Relaxed structures: MgScHf

Films of MgScHf with (100) faces were cut to different thicknesses. Each has the bulk's composition, and bare surfaces. The in-plane lattice was held at the bulk's, and all atoms relaxed.

MgScHf (P4/nmm), relaxed in PBEsol:
{"group": "P4/nmm", "origin": 2, "cell": {"a": 3.173, "c": 13.233}, "sites": [["Hf", "2c", 0.25, 0.25, 0.0826], ["Mg", "2c", 0.25, 0.25, 0.4187], ["Sc", "2c", 0.25, 0.25, 0.7554]]}

The (100) surface of MgScHf (P4/nmm), 6.3 Å film, relaxed in r2SCAN:
12
Lattice="3.2144 0 0 0 13.3071 0 0 0 17.76" pbc="T T F"
Hf 0 0.425 6.506
Mg 0 6.066 6.496
Sc 0 10.203 6.729
Sc 1.607 3.13 7.469
Mg 1.607 8.031 8.351
Hf 1.607 12.091 8.439
Hf 0 1.216 9.321
Mg 0 5.276 9.409
Sc 0 10.177 10.291
Sc 1.607 3.104 11.031
Mg 1.607 7.241 11.264
Hf 1.607 12.882 11.254

The (100) surface of MgScHf (P4/nmm), 6.3 Å film, relaxed in PBEsol:
12
Lattice="3.1733 0 0 0 13.2329 0 0 0 17.76" pbc="T T F"
Hf 0 0.476 6.548
Mg 0 5.878 6.498
Sc 0 10.185 6.734
Sc 1.587 3.12 7.604
Mg 1.587 7.94 8.266
Hf 1.587 12.042 8.407
Hf 0 1.19 9.353
Mg 0 5.292 9.494
Sc 0 10.113 10.156
Sc 1.587 3.048 11.026
Hf 1.587 12.757 11.212
Mg 1.587 7.355 11.262

The (100) surface of MgScHf (P4/nmm), 7.9 Å film, relaxed in r2SCAN:
15
Lattice="3.2144 0 0 0 13.3071 0 0 0 19.3467" pbc="T T F"
Mg 0 5.477 6.398
Sc 0 10.383 6.441
Hf 0 0.826 6.664
Mg 1.607 7.826 7.681
Sc 1.607 3.226 8.048
Hf 1.607 12.163 8.24
Hf 0 1.164 9.673
Mg 0 5.777 9.673
Sc 0 9.823 9.673
Hf 1.607 12.163 11.107
Sc 1.607 3.226 11.299
Mg 1.607 7.826 11.665
Hf 0 0.826 12.682
Mg 0 5.477 12.948
Sc 0 10.383 12.906

The (100) surface of MgScHf (P4/nmm), 7.9 Å film, relaxed in PBEsol:
15
Lattice="3.1733 0 0 0 13.2329 0 0 0 19.3467" pbc="T T F"
Mg 0 5.416 6.423
Sc 0 10.344 6.487
Hf 0 0.831 6.698
Mg 1.587 7.802 7.714
Sc 1.587 3.187 8.071
Hf 1.587 12.105 8.257
Hf 0 1.154 9.673
Mg 0 5.692 9.673
Sc 0 9.811 9.673
Hf 1.587 12.105 11.089
Sc 1.587 3.187 11.275
Mg 1.587 7.802 11.633
Hf 0 0.831 12.649
Mg 0 5.416 12.923
Sc 0 10.344 12.86

The (100) surface of MgScHf (P4/nmm), 9.5 Å film, relaxed in r2SCAN:
18
Lattice="3.2144 0 0 0 13.3071 0 0 0 20.9333" pbc="T T F"
Mg 0 5.479 6.246
Sc 0 10.537 6.499
Hf 0 0.799 6.695
Mg 1.607 7.885 7.54
Sc 1.607 3.262 7.923
Hf 1.607 12.255 8.379
Mg 0 5.818 9.411
Hf 0 1.305 9.631
Sc 0 9.779 9.698
Sc 1.607 3.528 11.236
Hf 1.607 12.002 11.303
Mg 1.607 7.489 11.523
Hf 0 1.052 12.554
Sc 0 10.045 13.011
Mg 0 5.422 13.393
Hf 1.607 12.508 14.239
Sc 1.607 2.77 14.435
Mg 1.607 7.828 14.687

The (100) surface of MgScHf (P4/nmm), 9.5 Å film, relaxed in PBEsol:
18
Lattice="3.1733 0 0 0 13.2329 0 0 0 20.9333" pbc="T T F"
Mg 0 5.375 6.355
Sc 0 10.445 6.521
Hf 0 0.805 6.722
Mg 1.587 7.842 7.665
Sc 1.587 3.172 8.008
Hf 1.587 12.171 8.338
Mg 0 5.687 9.497
Hf 0 1.204 9.689
Sc 0 9.813 9.693
Sc 1.587 3.42 11.24
Hf 1.587 12.029 11.244
Mg 1.587 7.545 11.436
Hf 0 1.062 12.595
Sc 0 10.061 12.926
Mg 0 5.39 13.268
Hf 1.587 12.428 14.211
Sc 1.587 2.788 14.412
Mg 1.587 7.858 14.578

The (100) surface of MgScHf (P4/nmm), 11.1 Å film, relaxed in r2SCAN:
21
Lattice="3.2144 0 0 0 13.3071 0 0 0 22.52" pbc="T T F"
Mg 0 5.328 6.308
Sc 0 10.537 6.439
Hf 0 0.851 6.719
Mg 1.607 7.837 7.54
Sc 1.607 3.161 8.037
Hf 1.607 12.229 8.329
Mg 0 5.729 9.421
Sc 0 9.841 9.585
Hf 0 1.16 9.745
Sc 1.607 3.507 11.26
Mg 1.607 7.581 11.26
Hf 1.607 12.052 11.26
Hf 0 1.16 12.775
Sc 0 9.841 12.935
Mg 0 5.729 13.099
Hf 1.607 12.229 14.191
Sc 1.607 3.161 14.483
Mg 1.607 7.837 14.98
Hf 0 0.851 15.801
Sc 0 10.537 16.081
Mg 0 5.328 16.212

The (100) surface of MgScHf (P4/nmm), 11.1 Å film, relaxed in PBEsol:
21
Lattice="3.1733 0 0 0 13.2329 0 0 0 22.52" pbc="T T F"
Mg 0 5.276 6.385
Sc 0 10.481 6.504
Hf 0 0.849 6.764
Mg 1.587 7.816 7.618
Sc 1.587 3.121 8.087
Hf 1.587 12.175 8.35
Mg 0 5.655 9.489
Sc 0 9.831 9.613
Hf 0 1.144 9.771
Sc 1.587 3.434 11.26
Mg 1.587 7.596 11.26
Hf 1.587 11.997 11.26
Hf 0 1.144 12.749
Sc 0 9.831 12.907
Mg 0 5.655 13.031
Hf 1.587 12.175 14.17
Sc 1.587 3.121 14.433
Mg 1.587 7.816 14.902
Hf 0 0.849 15.756
Sc 0 10.481 16.016
Mg 0 5.276 16.135
